Relaxed structures: Ba2SnTe3

Films of Ba2SnTe3 with (001) faces were cut to different thicknesses. Each has the bulk's composition, and bare surfaces. Indices refer to the conventional cell of the ordered crystal (C2/c). The in-plane lattice was held at the bulk's, and all atoms relaxed.

Ba2SnTe3 (C2/c), relaxed in PBEsol:
{"group": "C2/c", "cell": {"a": 15.112, "b": 6.833, "c": 9.522, "beta": 108.37}, "sites": [["Ba", "8f", 0.169, 0.0008, 0.0845], ["Sn", "4e", 0, 0.4763, 0.25], ["Te", "4e", 0, 0.0378, 0.25], ["Te", "8f", 0.1547, 0.4994, 0.5774]]}

The (001) surface of Ba2SnTe3 (C2/c), 4.5 Å film, relaxed in HSE06:
6
Lattice="6.9584 0 0 -3.4792 7.657 0 0 0 16.1179" pbc="T T F"
Te 0.021 7.116 6.608
Ba 3.469 6.956 6.73
Te -0.418 2.28 8.059
Sn 3.767 2.28 8.059
Ba -0.01 5.26 9.388
Te 3.5 5.1 9.51

The (001) surface of Ba2SnTe3 (C2/c), 4.5 Å film, relaxed in PBEsol:
6
Lattice="6.8329 0 0 -3.4165 7.5562 0 0 0 16.1179" pbc="T T F"
Te 0 7.016 6.636
Ba 3.389 6.857 6.719
Te -0.336 2.25 8.059
Sn 3.702 2.25 8.059
Ba -0.028 5.199 9.398
Te 3.416 5.039 9.481

The (001) surface of Ba2SnTe3 (C2/c), 4.5 Å film, relaxed in r2SCAN:
6
Lattice="6.9799 0 0 -3.49 7.6761 0 0 0 16.1179" pbc="T T F"
Te 0.013 7.13 6.605
Ba 3.475 6.966 6.716
Te -0.406 2.285 8.059
Sn 3.792 2.285 8.059
Ba -0.015 5.281 9.401
Te 3.503 5.116 9.513

The (001) surface of Ba2SnTe3 (C2/c), 9.0 Å film, relaxed in HSE06:
12
Lattice="6.9584 0 0 -3.4792 7.657 0 0 0 20.6353" pbc="T T F"
Te 0.037 6.921 6.511
Ba 3.469 6.804 6.712
Te -0.396 2.158 7.908
Sn 3.669 1.764 8.076
Ba 0.035 5.206 9.515
Te 3.498 5.323 9.744
Te 3.461 0.756 10.891
Ba -0.035 0.873 11.12
Sn 3.289 4.315 12.559
Te 0.396 3.921 12.727
Ba 0.01 6.932 13.923
Te 3.442 6.816 14.124

The (001) surface of Ba2SnTe3 (C2/c), 9.0 Å film, relaxed in PBEsol:
12
Lattice="6.8329 0 0 -3.4165 7.5562 0 0 0 20.6353" pbc="T T F"
Te 0.012 6.855 6.563
Ba 3.392 6.734 6.719
Te -0.326 2.152 7.949
Sn 3.593 1.789 8.145
Ba 0.026 5.159 9.528
Te 3.431 5.229 9.693
Te 3.402 0.77 10.942
Ba -0.026 0.84 11.107
Sn 3.24 4.21 12.49
Te 0.326 3.848 12.686
Ba 0.025 6.821 13.917
Te 3.404 6.7 14.073

The (001) surface of Ba2SnTe3 (C2/c), 9.0 Å film, relaxed in r2SCAN:
12
Lattice="6.9799 0 0 -3.49 7.6761 0 0 0 20.6353" pbc="T T F"
Te 0.038 6.916 6.503
Ba 3.484 6.795 6.704
Te -0.389 2.157 7.889
Sn 3.691 1.756 8.053
Ba 0.035 5.21 9.519
Te 3.51 5.333 9.758
Te 3.47 0.761 10.877
Ba -0.035 0.885 11.117
Sn 3.289 4.338 12.582
Te 0.389 3.937 12.746
Ba 0.006 6.976 13.932
Te 3.452 6.854 14.133

The (001) surface of Ba2SnTe3 (C2/c), 13.6 Å film, relaxed in HSE06:
18
Lattice="6.9584 0 0 -3.4792 7.657 0 0 0 25.1528" pbc="T T F"
Te 0.027 7.003 6.495
Ba 3.463 6.812 6.659
Te -0.365 2.16 7.934
Sn 3.688 1.849 8.091
Ba 0.01 5.246 9.449
Te 3.486 5.27 9.657
Te 3.476 0.86 10.947
Ba -0.015 0.74 11.052
Te 0.366 3.799 12.576
Sn 3.297 3.799 12.576
Ba -0.015 6.859 14.101
Te 3.476 6.738 14.206
Te 3.486 2.328 15.496
Ba 0.01 2.353 15.704
Sn 3.688 5.75 17.062
Te -0.365 5.439 17.219
Ba 3.463 0.786 18.494
Te 0.027 0.596 18.657

The (001) surface of Ba2SnTe3 (C2/c), 13.6 Å film, relaxed in PBEsol:
18
Lattice="6.8329 0 0 -3.4165 7.5562 0 0 0 25.1528" pbc="T T F"
Te 0.007 6.93 6.575
Ba 3.391 6.729 6.716
Te -0.293 2.153 7.992
Sn 3.612 1.871 8.183
Ba 0.005 5.194 9.495
Te 3.421 5.179 9.682
Te 3.42 0.855 11.007
Ba -0.006 0.733 11.063
Te 0.283 3.749 12.576
Sn 3.246 3.749 12.576
Te 3.42 6.644 14.146
Ba -0.006 6.766 14.09
Te 3.421 2.32 15.471
Ba 0.005 2.304 15.657
Sn 3.612 5.628 16.97
Te -0.293 5.346 17.16
Ba 3.391 0.77 18.437
Te 0.007 0.569 18.578

The (001) surface of Ba2SnTe3 (C2/c), 13.6 Å film, relaxed in r2SCAN:
18
Lattice="6.9799 0 0 -3.49 7.6761 0 0 0 25.1528" pbc="T T F"
Te 0.024 7.006 6.477
Ba 3.475 6.81 6.637
Te -0.359 2.157 7.916
Sn 3.709 1.839 8.072
Ba 0.008 5.251 9.442
Te 3.496 5.284 9.653
Te 3.486 0.858 10.94
Ba -0.016 0.74 11.05
Te 0.358 3.809 12.576
Sn 3.298 3.809 12.576
Ba -0.016 6.877 14.103
Te 3.486 6.76 14.212
Te 3.496 2.334 15.499
Ba 0.008 2.367 15.711
Sn 3.709 5.779 17.08
Te -0.359 5.46 17.237
Ba 3.475 0.808 18.515
Te 0.024 0.612 18.676

The (001) surface of Ba2SnTe3 (C2/c), 18.1 Å film, relaxed in HSE06:
24
Lattice="6.9584 0 0 -3.4792 7.657 0 0 0 29.6703" pbc="T T F"
Te -0.012 6.917 6.426
Ba 3.421 6.767 6.597
Te -0.415 2.132 7.813
Sn 3.641 1.767 8.006
Ba -0.026 5.202 9.405
Te 3.442 5.241 9.62
Te 3.447 0.778 10.834
Ba -0.048 0.761 10.958
Sn 3.279 4.038 12.479
Te 0.34 3.818 12.579
Te 3.457 6.721 14.03
Ba -0.008 6.905 14.021
Ba 0.008 2.214 15.649
Te 3.501 2.397 15.64
Te -0.34 5.3 17.091
Sn 3.679 5.08 17.191
Ba 3.527 0.701 18.712
Te 0.032 0.684 18.837
Te 3.516 3.877 20.051
Ba 0.026 3.916 20.266
Sn 3.318 7.351 21.664
Te 0.415 6.987 21.857
Ba 3.537 2.351 23.073
Te 0.012 2.202 23.244

The (001) surface of Ba2SnTe3 (C2/c), 18.1 Å film, relaxed in PBEsol:
24
Lattice="6.8329 0 0 -3.4165 7.5562 0 0 0 29.6703" pbc="T T F"
Te -0.018 6.9 6.569
Ba 3.365 6.721 6.708
Te -0.322 2.148 7.969
Sn 3.584 1.844 8.169
Ba -0.021 5.183 9.498
Te 3.392 5.17 9.678
Te 3.396 0.837 10.984
Ba -0.03 0.734 11.051
Te 0.261 3.762 12.604
Sn 3.233 3.871 12.559
Te 3.411 6.61 14.117
Ba 0 6.801 14.06
Ba 0 2.197 15.61
Te 3.422 2.388 15.553
Sn 3.6 5.127 17.111
Te -0.261 5.236 17.067
Ba 3.447 0.708 18.619
Te 0.02 0.605 18.686
Te 3.44 3.828 19.992
Ba 0.021 3.815 20.172
Sn 3.249 7.154 21.502
Te 0.322 6.851 21.702
Ba 3.468 2.278 22.962
Te 0.018 2.099 23.101

The (001) surface of Ba2SnTe3 (C2/c), 18.1 Å film, relaxed in r2SCAN:
24
Lattice="6.9799 0 0 -3.49 7.6761 0 0 0 29.6703" pbc="T T F"
Te -0.012 6.909 6.392
Ba 3.435 6.762 6.559
Te -0.412 2.128 7.771
Sn 3.658 1.749 7.969
Ba -0.027 5.201 9.385
Te 3.452 5.255 9.603
Te 3.458 0.764 10.805
Ba -0.046 0.771 10.934
Sn 3.282 4.08 12.46
Te 0.339 3.828 12.575
Te 3.465 6.753 14.009
Ba -0.01 6.928 14.012
Ba 0.01 2.213 15.659
Te 3.515 2.388 15.661
Te -0.339 5.313 17.096
Sn 3.698 5.061 17.21
Ba 3.536 0.694 18.736
Te 0.032 0.701 18.866
Te 3.528 3.886 20.068
Ba 0.027 3.94 20.285
Sn 3.322 7.392 21.701
Te 0.412 7.013 21.899
Ba 3.545 2.379 23.112
Te 0.012 2.232 23.278
